Relaxed structures: Al2AsSb

The amount of Ga in Al2AsSb was varied, by putting it in place of one Al atom in cells of 64, 40 and 16 atoms. In each cell the atoms and the lattice relaxed.

Al2AsSb (I-42d), relaxed in optB86b-vdW (VASP):
{"group": "I-42d", "cell": {"a": 5.959, "c": 11.867}, "sites": [["Al", "8d", 0.2239, 0.75, 0.625], ["As", "4b", 0, 0, 0.5], ["Sb", "4a", 0, 0, 0]]}

Al2AsSb (I-42d), relaxed in GAM (VASP):
{"group": "I-42d", "cell": {"a": 6.027, "c": 12.005}, "sites": [["Al", "8d", 0.2248, 0.75, 0.625], ["As", "4b", 0, 0, 0.5], ["Sb", "4a", 0, 0, 0]]}

Al2AsSb (I-42d), relaxed in SOGGA11-X (VASP):
{"group": "I-42d", "cell": {"a": 5.929, "c": 11.854}, "sites": [["Al", "8d", 0.2239, 0.75, 0.625], ["As", "4b", 0, 0, 0.5], ["Sb", "4a", 0, 0, 0]]}

Ga substituting for Al in Al2AsSb (I-42d), 3.12% Ga, relaxed in HSE06 (our DFT code):
{"group": "C2", "cell": {"a": 26.427, "b": 11.856, "c": 11.856, "beta": 116.65}, "sites": [["Al", "2a", 0, 0.7998, 0], ["Al", "2b", 0, 0.2997, 0.5], ["Al", "2b", 0, 0.7997, 0.5], ["Al", "4c", 0, 0.0753, 0.7501], ["Al", "4c", 0.0001, 0.5752, 0.25], ["Al", "4c", 0.1249, 0.0626, 0.1376], ["Al", "4c", 0.125, 0.3125, 0.3622], ["Al", "4c", 0.125, 0.8125, 0.8623], ["Al", "4c", 0.125, 0.3122, 0.8623], ["Al", "4c", 0.125, 0.5625, 0.6378], ["Al", "4c", 0.125, 0.0624, 0.6378], ["Al", "4c", 0.125, 0.8125, 0.3623], ["Al", "4c", 0.1251, 0.5625, 0.1381], ["Al", "4c", 0.25, 0.0497, 0.4999], ["Al", "4c", 0.25, 0.0497, 0], ["Al", "4c", 0.25, 0.8252, 0.25], ["Al", "4c", 0.25, 0.3252, 0.25], ["As", "4c", 0.0624, 0.1876, 0.1875], ["As", "4c", 0.0625, 0.1874, 0.6874], ["As", "4c", 0.0625, 0.6874, 0.6876], ["As", "4c", 0.0625, 0.6876, 0.1875], ["As", "4c", 0.1875, 0.9375, 0.3124], ["As", "4c", 0.1875, 0.4374, 0.8125], ["As", "4c", 0.1875, 0.9374, 0.8125], ["As", "4c", 0.1875, 0.4375, 0.3127], ["Ga", "2a", 0, 0.3011, 0], ["Sb", "4c", 0.0625, 0.9375, 0.9375], ["Sb", "4c", 0.0625, 0.9375, 0.4375], ["Sb", "4c", 0.0625, 0.4375, 0.4375], ["Sb", "4c", 0.0626, 0.4376, 0.9377], ["Sb", "4c", 0.1875, 0.6874, 0.0624], ["Sb", "4c", 0.1875, 0.1874, 0.5625], ["Sb", "4c", 0.1875, 0.1874, 0.0625], ["Sb", "4c", 0.1875, 0.6875, 0.5625]]}

Ga substituting for Al in Al2AsSb (I-42d), 3.12% Ga, relaxed in PBEsol (our DFT code):
{"group": "C2", "cell": {"a": 26.373, "b": 11.837, "c": 11.837, "beta": 116.67}, "sites": [["Al", "2a", 0, 0.7995, 0], ["Al", "2b", 0, 0.2994, 0.5], ["Al", "2b", 0, 0.7994, 0.5], ["Al", "4c", 0, 0.0757, 0.7502], ["Al", "4c", 0.0001, 0.5754, 0.2499], ["Al", "4c", 0.1248, 0.0628, 0.1379], ["Al", "4c", 0.1249, 0.3125, 0.3617], ["Al", "4c", 0.125, 0.3122, 0.862], ["Al", "4c", 0.125, 0.8125, 0.862], ["Al", "4c", 0.125, 0.5625, 0.6381], ["Al", "4c", 0.125, 0.0624, 0.638], ["Al", "4c", 0.125, 0.5624, 0.1384], ["Al", "4c", 0.125, 0.8126, 0.362], ["Al", "4c", 0.25, 0.0494, 0.4998], ["Al", "4c", 0.25, 0.0493, 0], ["Al", "4c", 0.25, 0.3255, 0.25], ["Al", "4c", 0.25, 0.8255, 0.25], ["As", "4c", 0.0622, 0.188, 0.187], ["As", "4c", 0.0625, 0.6873, 0.6876], ["As", "4c", 0.0625, 0.1874, 0.6874], ["As", "4c", 0.0625, 0.6876, 0.1876], ["As", "4c", 0.1874, 0.9376, 0.3123], ["As", "4c", 0.1875, 0.4374, 0.8126], ["As", "4c", 0.1875, 0.9374, 0.8125], ["As", "4c", 0.1876, 0.4374, 0.3127], ["Ga", "2a", 0, 0.301, 0], ["Sb", "4c", 0.0625, 0.9375, 0.9375], ["Sb", "4c", 0.0625, 0.9376, 0.4374], ["Sb", "4c", 0.0625, 0.4375, 0.4375], ["Sb", "4c", 0.0625, 0.4374, 0.9379], ["Sb", "4c", 0.1875, 0.1874, 0.5623], ["Sb", "4c", 0.1875, 0.6873, 0.0624], ["Sb", "4c", 0.1875, 0.1874, 0.0626], ["Sb", "4c", 0.1875, 0.6875, 0.5625]]}

Ga substituting for Al in Al2AsSb (I-42d), 3.12% Ga, relaxed in r2SCAN (our DFT code):
{"group": "C2", "cell": {"a": 26.435, "b": 11.861, "c": 11.861, "beta": 116.66}, "sites": [["Al", "2a", 0, 0.4244, 0], ["Al", "2a", 0, 0.9244, 0], ["Al", "2b", 0, 0.4245, 0.5], ["Al", "4c", 0, 0.7007, 0.2502], ["Al", "4c", 0.0001, 0.2004, 0.75], ["Al", "4c", 0.1248, 0.6877, 0.6379], ["Al", "4c", 0.1249, 0.9375, 0.8617], ["Al", "4c", 0.125, 0.9372, 0.362], ["Al", "4c", 0.125, 0.4375, 0.362], ["Al", "4c", 0.125, 0.6874, 0.138], ["Al", "4c", 0.125, 0.1875, 0.1381], ["Al", "4c", 0.125, 0.1874, 0.6384], ["Al", "4c", 0.125, 0.4376, 0.862], ["Al", "4c", 0.25, 0.6744, 0.9998], ["Al", "4c", 0.25, 0.4505, 0.75], ["Al", "4c", 0.25, 0.6744, 0.5], ["Al", "4c", 0.25, 0.9505, 0.75], ["As", "4c", 0.0624, 0.8128, 0.6873], ["As", "4c", 0.0625, 0.8124, 0.1874], ["As", "4c", 0.0625, 0.3124, 0.1876], ["As", "4c", 0.0625, 0.3126, 0.6876], ["As", "4c", 0.1874, 0.5626, 0.8123], ["As", "4c", 0.1875, 0.0624, 0.3126], ["As", "4c", 0.1875, 0.5624, 0.3125], ["As", "4c", 0.1876, 0.0625, 0.8127], ["Ga", "2b", 0, 0.926, 0.5], ["Sb", "4c", 0.0625, 0.5626, 0.9374], ["Sb", "4c", 0.0625, 0.5625, 0.4375], ["Sb", "4c", 0.0625, 0.0625, 0.9375], ["Sb", "4c", 0.0626, 0.0624, 0.4378], ["Sb", "4c", 0.1875, 0.3123, 0.5624], ["Sb", "4c", 0.1875, 0.8125, 0.0624], ["Sb", "4c", 0.1875, 0.3125, 0.0625], ["Sb", "4c", 0.1875, 0.8124, 0.5625]]}

Ga substituting for Al in Al2AsSb (I-42d), 3.12% Ga, relaxed in GAM (VASP):
{"group": "C2", "cell": {"a": 26.866, "b": 12.055, "c": 12.056, "beta": 116.66}, "sites": [["Al", "2a", 0, 0.4249, 0], ["Al", "2a", 0, 0.9249, 0], ["Al", "2b", 0, 0.4249, 0.5], ["Al", "4c", 0, 0.7, 0.7502], ["Al", "4c", 0, 0.2003, 0.7503], ["Al", "4c", 0.125, 0.4375, 0.3624], ["Al", "4c", 0.125, 0.1875, 0.1375], ["Al", "4c", 0.125, 0.6874, 0.1376], ["Al", "4c", 0.125, 0.4374, 0.8625], ["Al", "4c", 0.125, 0.6873, 0.6378], ["Al", "4c", 0.1251, 0.9373, 0.8628], ["Al", "4c", 0.1251, 0.9372, 0.3622], ["Al", "4c", 0.1252, 0.1877, 0.638], ["Al", "4c", 0.25, 0.6749, 0.5], ["Al", "4c", 0.25, 0.4501, 0.75], ["Al", "4c", 0.25, 0.9501, 0.75], ["Al", "4c", 0.25, 0.6748, 0], ["As", "4c", 0.0625, 0.8124, 0.1874], ["As", "4c", 0.0625, 0.3125, 0.6875], ["As", "4c", 0.0625, 0.3126, 0.1874], ["As", "4c", 0.0629, 0.8118, 0.6889], ["As", "4c", 0.1875, 0.5625, 0.3126], ["As", "4c", 0.1875, 0.0624, 0.8126], ["As", "4c", 0.1875, 0.0625, 0.3124], ["As", "4c", 0.1875, 0.5623, 0.8126], ["Ga", "2b", 0, 0.9268, 0.5], ["Sb", "4c", 0.0625, 0.5625, 0.4375], ["Sb", "4c", 0.0625, 0.0624, 0.9375], ["Sb", "4c", 0.0625, 0.5624, 0.9376], ["Sb", "4c", 0.0631, 0.0635, 0.4371], ["Sb", "4c", 0.1875, 0.8124, 0.5625], ["Sb", "4c", 0.1875, 0.3124, 0.0625], ["Sb", "4c", 0.1875, 0.3126, 0.5624], ["Sb", "4c", 0.1876, 0.8123, 0.0628]]}

Ga substituting for Al in Al2AsSb (I-42d), 3.12% Ga, relaxed in SOGGA11-X (VASP):
{"group": "C2", "cell": {"a": 26.504, "b": 11.856, "c": 11.857, "beta": 116.57}, "sites": [["Al", "2a", 0, 0.7995, 0], ["Al", "2b", 0, 0.2994, 0.5], ["Al", "2b", 0, 0.7994, 0.5], ["Al", "4c", 0, 0.0757, 0.7501], ["Al", "4c", 0.0001, 0.5755, 0.25], ["Al", "4c", 0.1249, 0.0627, 0.1379], ["Al", "4c", 0.1249, 0.3125, 0.3618], ["Al", "4c", 0.125, 0.3122, 0.862], ["Al", "4c", 0.125, 0.8125, 0.862], ["Al", "4c", 0.125, 0.5625, 0.6381], ["Al", "4c", 0.125, 0.0624, 0.638], ["Al", "4c", 0.125, 0.8125, 0.362], ["Al", "4c", 0.125, 0.5624, 0.1383], ["Al", "4c", 0.25, 0.0494, 0.4999], ["Al", "4c", 0.25, 0.8255, 0.25], ["Al", "4c", 0.25, 0.0494, 0], ["Al", "4c", 0.25, 0.3255, 0.25], ["As", "4c", 0.0624, 0.1878, 0.1873], ["As", "4c", 0.0625, 0.1874, 0.6875], ["As", "4c", 0.0625, 0.6874, 0.6876], ["As", "4c", 0.0625, 0.6875, 0.1875], ["As", "4c", 0.1875, 0.9376, 0.3124], ["As", "4c", 0.1875, 0.4374, 0.8126], ["As", "4c", 0.1875, 0.9374, 0.8125], ["As", "4c", 0.1875, 0.4374, 0.3126], ["Ga", "2a", 0, 0.301, 0], ["Sb", "4c", 0.0625, 0.9375, 0.9375], ["Sb", "4c", 0.0625, 0.9375, 0.4375], ["Sb", "4c", 0.0625, 0.4375, 0.4375], ["Sb", "4c", 0.0625, 0.4375, 0.9377], ["Sb", "4c", 0.1875, 0.6874, 0.0625], ["Sb", "4c", 0.1875, 0.1875, 0.5624], ["Sb", "4c", 0.1875, 0.1874, 0.0625], ["Sb", "4c", 0.1875, 0.6875, 0.5625]]}

Ga substituting for Al in Al2AsSb (I-42d), 5% Ga, relaxed in HSE06 (our DFT code):
40
Lattice="-8.8897 2.9633 -5.9049 2.9638 8.8898 -5.9057 -2.963 -8.8898 -5.9054" pbc="T T T"
Sb -8.888 -0.001 -14.764
As -5.924 2.965 -14.762
Al -7.406 -1.634 -13.288
Al -4.445 1.634 -13.287
Ga -7.407 4.31 -13.287
As -8.888 -2.964 -11.811
Sb -5.926 0 -11.812
As -2.961 2.962 -11.81
Sb -5.927 5.928 -11.808
Al -7.56 -4.445 -10.333
Al -10.217 -1.482 -10.335
Al -4.294 -1.481 -10.334
Al -7.559 1.484 -10.337
Al -1.632 1.478 -10.334
Al -4.294 4.441 -10.335
Al -4.293 10.373 -10.332
Sb -5.926 -2.963 -8.858
As -8.889 0.001 -8.859
As -2.963 -0.001 -8.857
Sb -5.927 2.962 -8.858
Sb 0.001 2.964 -8.861
As -2.963 5.925 -8.859
Al -4.445 -4.596 -7.381
Al -7.409 -1.331 -7.383
Al -1.48 -1.331 -7.382
Al -4.445 1.329 -7.381
Al -7.408 4.596 -7.381
Al -1.481 4.595 -7.38
Al 1.482 7.256 -7.382
Sb -2.962 -2.964 -5.904
As -5.927 -0.001 -5.904
As -0.001 0.001 -5.908
Sb -2.964 2.962 -5.905
As 0 5.927 -5.905
Al -4.596 -1.483 -4.429
Al -1.329 1.481 -4.43
Al 1.328 4.445 -4.428
Sb -2.963 0 -2.953
As -0.001 2.963 -2.952
Sb 0 -0.001 0

Ga substituting for Al in Al2AsSb (I-42d), 5% Ga, relaxed in PBEsol (our DFT code):
40
Lattice="-8.8746 2.9582 -5.8924 2.9584 8.8745 -5.8928 -2.9581 -8.8744 -5.8926" pbc="T T T"
Sb -8.873 -0.003 -14.733
As -5.918 2.964 -14.725
Al -7.393 -1.635 -13.259
Al -4.437 1.636 -13.258
Ga -7.395 4.301 -13.258
As -8.873 -2.959 -11.786
Sb -5.916 0 -11.787
As -8.871 2.963 -11.792
As -2.955 2.957 -11.784
Sb -5.92 5.915 -11.785
Al -7.552 -4.437 -10.309
Al -10.195 -1.48 -10.311
Al -4.284 -1.479 -10.312
Al -7.549 1.483 -10.317
Al -1.632 1.475 -10.31
Al -4.284 4.433 -10.313
Al -4.282 10.357 -10.308
Sb -5.916 -2.958 -8.838
As -8.874 0.003 -8.841
As -2.958 -0.002 -8.837
Sb -5.917 2.957 -8.839
Sb 0.004 2.956 -8.839
As -2.958 5.913 -8.841
Al -4.437 -4.591 -7.365
Al -7.398 -1.324 -7.367
Al -1.476 -1.325 -7.366
Al -4.438 1.322 -7.365
Al -7.396 4.591 -7.366
Al -1.479 4.588 -7.364
Al 1.478 7.241 -7.367
Sb -2.957 -2.959 -5.891
As -5.919 -0.001 -5.89
Sb -2.961 2.956 -5.891
As -0.001 5.917 -5.893
Al -4.592 -1.48 -4.42
Al -1.322 1.478 -4.422
Al 1.321 4.436 -4.42
Sb -2.958 0.001 -2.948
As -0.001 2.957 -2.946
Sb 0 -0.001 0

Ga substituting for Al in Al2AsSb (I-42d), 5% Ga, relaxed in r2SCAN (our DFT code):
40
Lattice="-8.8929 2.9643 -5.9063 2.9647 8.8928 -5.907 -2.9641 -8.8927 -5.9066" pbc="T T T"
Sb -8.892 -0.002 -14.768
As -5.928 2.967 -14.763
Al -7.409 -1.638 -13.291
Al -4.447 1.639 -13.289
Ga -7.41 4.31 -13.29
As -8.891 -2.965 -11.814
Sb -5.928 0 -11.815
As -2.962 2.963 -11.812
Sb -5.931 5.928 -11.812
Al -7.567 -4.446 -10.334
Al -10.216 -1.483 -10.336
Al -4.293 -1.482 -10.337
Al -7.564 1.485 -10.341
Al -1.635 1.478 -10.335
Al -4.292 4.442 -10.338
Al -4.291 10.377 -10.333
Sb -5.928 -2.964 -8.859
As -8.892 0.002 -8.861
As -2.964 -0.002 -8.859
Sb -5.929 2.963 -8.86
Sb 0.003 2.963 -8.861
As -2.964 5.926 -8.862
Al -4.446 -4.601 -7.382
Al -7.412 -1.328 -7.385
Al -1.479 -1.328 -7.384
Al -4.447 1.325 -7.382
Al -7.411 4.601 -7.383
Al -1.482 4.598 -7.381
Al 1.482 7.256 -7.384
Sb -2.963 -2.965 -5.905
As -5.93 -0.001 -5.905
As 0.001 0.003 -5.911
Sb -2.966 2.963 -5.905
As -0.001 5.929 -5.907
Al -4.601 -1.483 -4.43
Al -1.326 1.482 -4.432
Al 1.324 4.446 -4.43
Sb -2.965 0.001 -2.955
As -0.001 2.964 -2.953
Sb 0 -0.001 0

Ga substituting for Al in Al2AsSb (I-42d), 5% Ga, relaxed in GAM (VASP):
40
Lattice="-9.041 3.0135 -6.0028 3.0143 9.0405 -6.0038 -3.0133 -9.0405 -6.0033" pbc="T T T"
Sb -9.04 0.003 -15.006
As -6.015 3.004 -15.02
Al -7.535 -1.658 -13.507
Al -4.521 1.656 -13.508
Ga -7.533 4.391 -13.509
As -9.039 -3.015 -12.007
Sb -6.028 0 -12.006
As -3.016 3.012 -12.009
Sb -6.016 6.039 -11.991
Al -7.682 -4.523 -10.51
Al -10.393 -1.505 -10.51
Al -4.369 -1.507 -10.506
Al -7.687 1.504 -10.504
Al -1.662 1.503 -10.511
Al -4.365 4.516 -10.502
Al -4.366 10.546 -10.508
Sb -6.027 -3.015 -9.006
As -9.04 -0.003 -9.002
As -3.014 -0.001 -9.006
Sb -6.028 3.012 -9.005
Sb -0.011 3.025 -9.021
As -3.014 6.029 -9.004
Al -4.522 -4.674 -7.504
Al -7.53 -1.355 -7.504
Al -1.508 -1.354 -7.503
Al -4.519 1.355 -7.505
Al -7.534 4.672 -7.504
Al -1.507 4.676 -7.504
Al 1.509 7.379 -7.504
Sb -3.015 -3.015 -6.005
As -6.024 0 -6.004
As -0.01 -0.009 -5.993
Sb -9.04 3.012 -6.003
Sb -3.009 3.012 -6.006
As 0.001 6.027 -6.002
Al -4.672 -1.508 -4.502
Al -1.356 1.504 -4.5
Al 1.353 4.523 -4.497
Sb -3.014 -0.004 -2.999
As -0.001 3.012 -3.001

Ga substituting for Al in Al2AsSb (I-42d), 5% Ga, relaxed in SOGGA11-X (VASP):
40
Lattice="-8.8836 2.9611 -5.9113 2.9619 8.8837 -5.9122 -2.961 -8.8838 -5.9118" pbc="T T T"
Sb -8.882 -0.002 -14.78
As -5.922 2.965 -14.775
Al -7.401 -1.637 -13.302
Al -4.442 1.637 -13.302
Ga -7.403 4.303 -13.297
As -8.882 -2.962 -11.824
Sb -5.921 0 -11.825
As -2.958 2.96 -11.823
Sb -5.923 5.923 -11.822
Al -7.559 -4.443 -10.344
Al -10.206 -1.482 -10.345
Al -4.287 -1.48 -10.346
Al -7.558 1.482 -10.349
Al -1.634 1.477 -10.344
Al -4.286 4.438 -10.347
Al -4.285 10.367 -10.342
Sb -5.922 -2.961 -8.868
As -8.883 0.001 -8.868
As -2.961 -0.002 -8.867
Sb -5.922 2.96 -8.868
Sb 0.004 2.96 -8.867
As -2.96 5.92 -8.869
Al -4.441 -4.597 -7.39
Al -7.404 -1.326 -7.391
Al -1.479 -1.326 -7.391
Al -4.442 1.324 -7.39
Al -7.403 4.597 -7.39
Al -1.48 4.595 -7.389
Al 1.481 7.248 -7.391
Sb -2.96 -2.963 -5.911
As -5.924 0 -5.91
As 0 0.001 -5.915
Sb -2.963 2.96 -5.911
As 0 5.923 -5.913
Al -4.597 -1.482 -4.434
Al -1.325 1.48 -4.435
Al 1.324 4.442 -4.434
Sb -2.962 0 -2.957
As -0.001 2.961 -2.956
Sb 0.001 -0.001 0

Ga substituting for Al in Al2AsSb (I-42d), 12.5% Ga, relaxed in HSE06 (our DFT code):
16
Lattice="-2.9628 -2.9635 -5.9001 -2.9648 -2.9635 5.9011 -5.931 5.9304 0.001" pbc="T T T"
Sb -2.963 -2.963 -5.897
As -5.929 0.001 -5.897
Al -4.6 -1.485 -4.424
Al -7.26 1.483 -4.421
Al -4.445 -4.294 -1.477
Al -7.413 -1.633 -1.473
Al -4.447 1.634 -1.473
Ga -7.411 4.311 -1.474
As -2.964 -2.964 -0.002
Sb -5.93 -0.001 0.002
Al -4.292 -1.482 1.473
Al -7.564 1.485 1.475
Sb -5.927 -2.964 2.948
As -8.892 0.003 2.952
As -2.967 0 2.952
Sb -5.931 2.965 2.952

Ga substituting for Al in Al2AsSb (I-42d), 12.5% Ga, relaxed in PBEsol (our DFT code):
16
Lattice="-2.9579 -2.9582 -5.8845 -2.9589 -2.9582 5.885 -5.9215 5.9211 0.0005" pbc="T T T"
As -5.919 0.002 -5.881
Al -4.595 -1.483 -4.412
Al -7.246 1.483 -4.409
As -5.921 2.966 -2.939
Al -4.437 -4.283 -1.473
Al -7.4 -1.633 -1.47
Al -4.44 1.634 -1.469
Ga -7.398 4.304 -1.471
As -2.955 -2.956 -0.007
Sb -5.921 -0.001 0.003
Sb -0.002 -0.002 0.001
Al -4.279 -1.48 1.468
Al -7.556 1.485 1.47
Sb -5.913 -2.961 2.94
As -2.962 0 2.944
Sb -5.922 2.96 2.943

Ga substituting for Al in Al2AsSb (I-42d), 12.5% Ga, relaxed in r2SCAN (our DFT code):
16
Lattice="-2.9635 -2.964 -5.9006 -2.9653 -2.964 5.9014 -5.9321 5.9314 0.0009" pbc="T T T"
As -5.93 0.001 -5.897
Al -4.604 -1.486 -4.425
Al -7.26 1.484 -4.422
Al -4.446 -4.291 -1.478
Al -7.414 -1.636 -1.473
Al -4.449 1.637 -1.472
Ga -7.412 4.311 -1.475
As -2.963 -2.963 -0.004
Sb -5.932 -0.001 0.003
Sb -0.001 -0.001 0.001
Al -4.288 -1.483 1.473
Al -7.57 1.487 1.475
Sb -5.927 -2.966 2.948
As -8.895 0.004 2.953
As -2.968 0 2.952
Sb -5.932 2.965 2.952

Ga substituting for Al in Al2AsSb (I-42d), 12.5% Ga, relaxed in optB86b-vdW (VASP):
16
Lattice="-2.9774 -2.9783 -5.9247 -2.9801 -2.9783 5.9261 -5.9618 5.9609 0.0014" pbc="T T T"
Sb -2.977 -2.978 -5.922
As -5.959 0.001 -5.921
Al -4.627 -1.493 -4.442
Al -7.295 1.491 -4.439
Al -4.467 -4.312 -1.483
Al -7.451 -1.644 -1.479
Al -4.47 1.645 -1.478
Ga -7.448 4.333 -1.48
As -2.979 -2.978 -0.002
Sb -5.961 -0.001 0.003
Al -4.309 -1.49 1.48
Al -7.607 1.494 1.481
Sb -5.956 -2.98 2.96
As -8.937 0.004 2.965
As -2.983 0 2.965
Sb -5.963 2.98 2.964

Ga substituting for Al in Al2AsSb (I-42d), 12.5% Ga, relaxed in GAM (VASP):
16
Lattice="-3.0155 -3.016 -6.0028 -3.0183 -3.0161 6.0043 -6.0373 6.0356 0.0014" pbc="T T T"
Al -4.686 -1.513 -4.499
Al -7.389 1.504 -4.496
Al -4.522 -4.371 -1.498
Al -7.547 -1.662 -1.498
Al -4.528 1.662 -1.5
Ga -7.54 4.402 -1.502
Sb -12.058 0.014 0.02
Sb -6.035 0 -0.003
As -9.059 3.013 0.009
As -3.021 3.013 0.001
Al -4.375 -1.508 1.498
Al -7.695 1.507 1.5
Sb -6.048 -3.005 2.989
As -9.042 -0.007 2.994
As -3.022 -0.004 3.005
Sb -6.039 3.016 3.004

Ga substituting for Al in Al2AsSb (I-42d), 12.5% Ga, relaxed in SOGGA11-X (VASP):
16
Lattice="-2.9657 -2.9666 -5.9035 -2.968 -2.9664 5.9046 -5.9395 5.9389 0.0012" pbc="T T T"
As -5.935 0.003 -5.9
Al -4.607 -1.485 -4.427
Al -7.267 1.486 -4.425
Sb -2.964 -0.002 -2.952
As -5.936 2.971 -2.95
Al -4.451 -4.295 -1.477
Al -7.421 -1.635 -1.475
Al -4.453 1.639 -1.474
Ga -7.42 4.312 -1.478
As -2.966 -2.965 -0.002
Sb -5.938 0.001 0.004
Sb -0.002 -0.002 0.001
Al -4.294 -1.484 1.474
Al -7.578 1.49 1.475
As -2.971 0.001 2.954
Sb -5.94 2.971 2.955
